Magnetic moments of Ba2CoP2O8 (C2/m)

The starting structure is that of Ba2CuP2O8 (C2/m), with Cu replaced by Co.

VASP relaxed the atoms and the lattice in PBE+U, with PBE PAW potentials (O, P, Co, Ba_sv_GW), a 520 eV cutoff, Gaussian smearing of 0.05 eV, U = 3.32 eV on Co d and 4×3×3 k-points along the computed cell's own vectors. r2SCAN was run once at that geometry, with no U, from the same starting spins. The spins are collinear and spin–orbit coupling is left out, so no moment has an orbital part. An atom's moment is the part within a sphere round it, so the atoms' moments needn't add up to the cell's. In a test, such moments on V to Ni lay typically 0.2 to 0.4 μB from measured ordered moments. In a test, a search of spin orders like the one below ended with antiparallel spins for three in four known antiferromagnets, and with parallel ones for seven in eight ferromagnets.

Computing times, on virtual CPUs of a shared server
Method | k-points | Work | Runs | Total CPU time
PBE+U (VASP) | 4×3×3 | 1 cell of 26 atoms, relaxed | 7 | 21 h
r2SCAN (VASP) | 4×3×3 | 1 cell of 26 atoms, fixed geometry | 1 | 2.3 h
A total includes any relaxation, mostly from another method's geometry, and further runs for band edges, spin states, other properties or references, whose cells and meshes can differ.

The PBE+U formation energy is against the pure elements, each relaxed by the same method but with no U on Co. It includes the fitted corrections of Wang et al. (2021) that the Materials Project uses: −0.687 eV for each O and −1.638 eV for each Co. In a test on known compounds, such values lay typically 0.05 eV per atom from measured enthalpies, and over 0.18 in one case of ten. It doesn't show whether the crystal is stable against other compounds.

Net spin moment of the 26-atom cell: PBE+U gives 0.00 μB, r2SCAN gives 0.00 μB
Formation energy: PBE+U gives −2.957 eV/atom
Volume: PBE+U gives 16.61 Å³ per atom

In PBE+U the state given has antiparallel spins that cancel, and a gap at the computed k-points. Its spins started with sizes of 4 μB on Co. The cell was doubled to hold this order. The crystal was first relaxed from a start with parallel spins, and two other patterns of signs were then tried at that geometry. The lower lay 7 meV per atom of Co below the first state, so it was relaxed in its turn and is the one given. The first had parallel spins, with a net moment of 6.00 μB for this cell. So small a difference leaves the true order open. The relaxation kept the symmetry of the atoms and their starting spins. Any distortions of under 0.02 Å were then averaged out.

The crystal is monoclinic (C2/m). Its 26-atom cell in JSON:
{"lattice_angstrom": [[-6.1276, 2.6207, -0.0144], [-4.2683, -2.6207, -6.7315], [-1.8592, -5.2414, 6.7172]], "species": ["O", "O", "O", "O", "O", "O", "O", "O", "O", "O", "O", "O", "O", "O", "O", "O", "P", "P", "P", "P", "Co", "Co", "Ba", "Ba", "Ba", "Ba"], "fractional": [[0.2168, 0.534, 0.0999], [0.5247, 0.7245, 0.1586], [0.7832, 0.466, 0.9001], [0.4753, 0.2755, 0.8414], [0.963, 0.5515, 0.7058], [0.341, 0.5639, 0.3885], [0.659, 0.4361, 0.6115], [0.037, 0.4485, 0.2942], [0.7168, 0.034, 0.5999], [0.0247, 0.2245, 0.6586], [0.2832, 0.966, 0.4001], [0.9753, 0.7755, 0.3414], [0.463, 0.0515, 0.2058], [0.841, 0.0639, 0.8885], [0.159, 0.9361, 0.1115], [0.537, 0.9485, 0.7942], [0.8516, 0.42, 0.7158], [0.1484, 0.58, 0.2842], [0.3516, 0.92, 0.2158], [0.6484, 0.08, 0.7842], [0.5, 0.5, 0.0], [0.0, 0.0, 0.5], [0.1536, 0.1935, 0.9801], [0.8464, 0.8065, 0.0199], [0.6536, 0.6935, 0.4801], [0.3464, 0.3065, 0.5199]]}

Spin moments in μB, in the same order of atoms:
PBE+U: 0.04 0.04 0.04 0.04 0.00 0.00 0.00 0.00 −0.04 −0.04 −0.04 −0.04 0.00 0.00 0.00 0.00 0.00 0.00 0.00 0.00 2.72 −2.72 0.00 0.00 0.00 0.00
r2SCAN: 0.05 0.05 0.05 0.05 0.00 0.00 0.00 0.00 −0.05 −0.05 −0.05 −0.05 0.00 0.00 0.00 0.00 0.00 0.00 0.00 0.00 2.69 −2.69 0.00 0.00 0.00 0.00